Relaxed structures: AuIn4

Shear strain was applied to AuIn4 between [001] and [010]. The strain is the decrease of the right angle between them, in hundredths of a radian. Only the atoms relaxed in the strained cells.

AuIn4 (Ccce), +1.5% shear strain between [001] and [010], relaxed in r2SCAN (VASP):
{"group": "C2/c", "cell": {"a": 12.071, "b": 6.429, "c": 6.425, "beta": 90.86}, "sites": [["Au", "4e", 0, 0.2495, 0.75], ["In", "8f", 0.1322, 0.0758, 0.4279], ["In", "8f", 0.1325, 0.426, 0.0777]]}

AuIn4 (Ccce), +1.5% shear strain between [001] and [010], relaxed in PBEsol (VASP):
{"group": "C2/c", "cell": {"a": 11.8, "b": 6.432, "c": 6.382, "beta": 90.86}, "sites": [["Au", "4e", 0, 0.2498, 0.75], ["In", "8f", 0.1319, 0.4206, 0.0823], ["In", "8f", 0.1321, 0.0795, 0.4261]]}

AuIn4 (Ccce), +3% shear strain between [001] and [010], relaxed in r2SCAN (VASP):
{"group": "C2/c", "cell": {"a": 12.072, "b": 6.429, "c": 6.426, "beta": 91.72}, "sites": [["Au", "4e", 0, 0.2489, 0.75], ["In", "8f", 0.1323, 0.0763, 0.4315], ["In", "8f", 0.1325, 0.4266, 0.0811]]}

AuIn4 (Ccce), +3% shear strain between [001] and [010], relaxed in PBEsol (VASP):
{"group": "C2/c", "cell": {"a": 11.801, "b": 6.432, "c": 6.383, "beta": 91.72}, "sites": [["Au", "4e", 0, 0.2494, 0.75], ["In", "8f", 0.132, 0.4209, 0.0858], ["In", "8f", 0.1322, 0.0799, 0.4299]]}

AuIn4 (Ccce), +4.5% shear strain between [001] and [010], relaxed in r2SCAN (VASP):
{"group": "C2/c", "cell": {"a": 12.074, "b": 6.429, "c": 6.427, "beta": 92.58}, "sites": [["Au", "4e", 0, 0.2484, 0.75], ["In", "8f", 0.1324, 0.077, 0.4347], ["In", "8f", 0.1327, 0.4271, 0.0843]]}

AuIn4 (Ccce), +4.5% shear strain between [001] and [010], relaxed in PBEsol (VASP):
{"group": "C2/c", "cell": {"a": 11.803, "b": 6.432, "c": 6.384, "beta": 92.58}, "sites": [["Au", "4e", 0, 0.2494, 0.75], ["In", "8f", 0.1322, 0.0802, 0.4336], ["In", "8f", 0.1323, 0.4211, 0.09]]}
